Relaxed structures: CuSnZn2O4

Hydrostatic pressure was applied to CuSnZn2O4. The atoms and the lattice relaxed at each pressure.

CuSnZn2O4 (Imm2), unstable to distortion according to a learned potential, relaxed in LDA (SIESTA):
{"group": "Imm2", "cell": {"a": 5.442, "b": 5.448, "c": 7.604}, "sites": [["Cu", "2a", 0, 0, 0.2995], ["O", "8e", 0.2449, 0.2526, 0.264], ["Sn", "2b", 0, 0.5, 0.1123], ["Zn", "2a", 0, 0, 0.8195], ["Zn", "2b", 0, 0.5, 0.7128]]}

CuSnZn2O4 (Imm2), at 2 GPa, relaxed in rev-vdW-DF2 (VASP):
{"group": "Imm2", "cell": {"a": 5.53, "b": 5.531, "c": 7.548}, "sites": [["Cu", "2a", 0, 0, 0.296], ["O", "8e", 0.2434, 0.2542, 0.2627], ["Sn", "2b", 0, 0.5, 0.1163], ["Zn", "2a", 0, 0, 0.8181], ["Zn", "2b", 0, 0.5, 0.7188]]}

CuSnZn2O4 (Imm2), at 2 GPa, relaxed in r2SCAN+D3(BJ) (VASP):
{"group": "Imm2", "cell": {"a": 5.511, "b": 5.52, "c": 7.528}, "sites": [["Cu", "2a", 0, 0, 0.2871], ["O", "8e", 0.2414, 0.2566, 0.2588], ["Sn", "2b", 0, 0.5, 0.1212], ["Zn", "2a", 0, 0, 0.8069], ["Zn", "2b", 0, 0.5, 0.7497]]}

CuSnZn2O4 (Imm2), at 2 GPa, relaxed in LDA (SIESTA):
{"group": "Imm2", "cell": {"a": 5.436, "b": 5.442, "c": 7.042}, "sites": [["Cu", "2a", 0, 0, 0.3061], ["O", "8e", 0.2461, 0.2523, 0.2659], ["Sn", "2b", 0, 0.5, 0.1068], ["Zn", "2a", 0, 0, 0.8268], ["Zn", "2b", 0, 0.5, 0.6966]]}

CuSnZn2O4 (Imm2), at 4 GPa, relaxed in rev-vdW-DF2 (VASP):
{"group": "Imm2", "cell": {"a": 5.519, "b": 5.52, "c": 7.116}, "sites": [["Cu", "2a", 0, 0, 0.3012], ["O", "8e", 0.2443, 0.2542, 0.264], ["Sn", "2b", 0, 0.5, 0.1126], ["Zn", "2a", 0, 0, 0.8249], ["Zn", "2b", 0, 0.5, 0.7051]]}

CuSnZn2O4 (Imm2), at 4 GPa, relaxed in r2SCAN+D3(BJ) (VASP):
{"group": "Imm2", "cell": {"a": 5.493, "b": 5.499, "c": 7.153}, "sites": [["Cu", "2a", 0, 0, 0.2946], ["O", "8e", 0.2425, 0.2563, 0.2611], ["Sn", "2b", 0, 0.5, 0.1175], ["Zn", "2a", 0, 0, 0.8165], ["Zn", "2b", 0, 0.5, 0.7271]]}

CuSnZn2O4 (Imm2), at 4 GPa, relaxed in LDA (SIESTA):
{"group": "Imm2", "cell": {"a": 5.433, "b": 5.436, "c": 6.656}, "sites": [["Cu", "2a", 0, 0, 0.3127], ["O", "8e", 0.2476, 0.2516, 0.268], ["Sn", "2b", 0, 0.5, 0.1036], ["Zn", "2a", 0, 0, 0.8316], ["Zn", "2b", 0, 0.5, 0.6802]]}

CuSnZn2O4 (Imm2), at 8 GPa, relaxed in rev-vdW-DF2 (VASP):
{"group": "Imm2", "cell": {"a": 5.499, "b": 5.504, "c": 6.525}, "sites": [["Cu", "2a", 0, 0, 0.3103], ["O", "8e", 0.2465, 0.2539, 0.2666], ["Sn", "2b", 0, 0.5, 0.1082], ["Zn", "2a", 0, 0, 0.8363], ["Zn", "2b", 0, 0.5, 0.679]]}

CuSnZn2O4 (Imm2), at 8 GPa, relaxed in r2SCAN+D3(BJ) (VASP):
{"group": "Imm2", "cell": {"a": 5.467, "b": 5.477, "c": 6.597}, "sites": [["Cu", "2a", 0, 0, 0.3041], ["O", "8e", 0.2448, 0.256, 0.2633], ["Sn", "2b", 0, 0.5, 0.1132], ["Zn", "2a", 0, 0, 0.8306], ["Zn", "2b", 0, 0.5, 0.6988]]}

CuSnZn2O4 (Imm2), at 8 GPa, relaxed in LDA (SIESTA):
{"group": "Imm2", "cell": {"a": 5.409, "b": 5.417, "c": 6.0}, "sites": [["Cu", "2a", 0, 0, 0.3331], ["O", "8e", 0.2489, 0.2495, 0.7727], ["Sn", "2b", 0, 0.5, 0.095], ["Zn", "2a", 0, 0, 0.8485], ["Zn", "2b", 0, 0.5, 0.6328]]}
